B6Sb5As (Cm)

B6Sb5As was modelled from BAs (F-43m) by replacing 83.3% of the As by Sb in an ordered pattern.

Method
VASP relaxed the cell in PBEsol, with PBE PAW potentials (B, As, Sb), a 520 eV cutoff, Gaussian smearing of 0.02 eV. A copy was also relaxed with the machine-learned potential PET-OMAD-S.

Computing times, on virtual CPUs of a shared server
Method | k-points | One run
PBEsol (VASP) | 5×5×5 | 3.2 min on 1 CPU
PET-OMAD-S | n/a | under 1 s on 1 CPU
One run is the wall time to compute the 12-atom cell from scratch, at fixed geometry with those k-points, plus any analysis of its bands, orbitals and charges, which differs between methods.

The thermal expansion is from quasi-harmonic theory to first order, for the perfect crystal. Against 85 measured crystals, PBEsol's mean coefficient was typically 8% off in insulators and 12% in metals, mostly too low, and one time in ten a quarter off or more. The phonons were computed in supercells, with k-meshes of their own. The learned potential's expansion is only a rough guide: typically 10% off PBEsol's, and at times a third or more.

Structure
data_B6Sb5As
_symmetry_space_group_name_H-M 'Cm'
_symmetry_Int_Tables_number 8
_cell_length_a 6.317
_cell_length_b 10.945
_cell_length_c 6.316
_cell_angle_alpha 90
_cell_angle_beta 109.43
_cell_angle_gamma 90
loop_
_atom_site_label
_atom_site_fract_x
_atom_site_fract_y
_atom_site_fract_z
B1 0.4514 0.3441 0.38
B2 0.4582 0.1678 0.8774
B3 0.9518 0 0.8531
B4 0.4789 0 0.3821
Sb1 0.3326 0.3363 0.9992
Sb2 0.3338 0.1675 0.5013
As1 0.8338 0 0.4994
Sb3 0.3333 0 0.9995

Properties
Method | Band gap (eV) | Formation energy (eV/atom) | Volume per atom (Å³) | Mean linear thermal expansion coefficient at 300 K (10⁻⁶/K)
PBEsol | 0.67 | 0.325 | 17.16 | 4.45
PET-OMAD-S | n/a | 0.316 | 17.06 | 4.43

In PBEsol the gap is indirect; the valence edge is mainly B p and Sb p.

Stability
At 0 K, PBEsol finds no imaginary vibration at the zone centre. In PBEsol it is unstable against its elements.